Ca3Rh (Pnma)

The starting structure is a calculated one from the Alexandria database (agm003219274).

r2SCAN: meta-GGA DFT (VASP), gave the structure
PBEsol: plane-wave DFT (VASP), relaxed for itself
SevenNet-l3i5: machine-learned potential, relaxed for itself
TM: meta-GGA DFT (VASP), at the r2SCAN geometry

Computing times, on virtual CPUs of a shared Intel Xeon server
Method | k-points | One run
r2SCAN (VASP) | 4×3×5 | 2.5 min on 12 CPUs
PBEsol (VASP) | 4×3×5 | 3.4 min on 6 CPUs
TM (VASP) | 4×3×5 | 36 min on 8 CPUs
SevenNet-l3i5 | n/a | under 1 s on 1 CPU
One run is the wall time to compute the 16-atom cell from scratch, at fixed geometry with those k-points, plus any analysis of its bands, orbitals and charges, which differs between methods.

TM is Tao and Mo's meta-GGA, which comes from an expansion of the density matrix. The density of states is a broadened average over interpolated bands, and can be 20% or more from the value at the Fermi level itself.

data_Ca3Rh
_symmetry_space_group_name_H-M 'Pnma'
_symmetry_Int_Tables_number 62
_cell_length_a 7.701
_cell_length_b 9.52
_cell_length_c 6.472
_cell_angle_alpha 90
_cell_angle_beta 90
_cell_angle_gamma 90
loop_
_atom_site_label
_atom_site_fract_x
_atom_site_fract_y
_atom_site_fract_z
Ca1 0.0449 0.25 0.1426
Ca2 0.1668 0.0688 0.6612
Rh1 0.1246 0.75 0.4571

At 0 K, SevenNet-l3i5 finds almost no stiffness against one strain.

Property | Method and value
Formation energy (eV/atom) | r2SCAN gives −0.308, PBEsol gives −0.277, SevenNet-l3i5 gives −0.340
Volume per atom (Å³) | r2SCAN gives 29.65, PBEsol gives 28.27, SevenNet-l3i5 gives 30.24
Density of states within 0.4 eV of E_F (states/eV per atom) | r2SCAN gives 0.53, PBEsol gives 0.56, TM gives 0.58

It has no band gap in r2SCAN, and the states at the Fermi level are mainly Ca d and Rh d.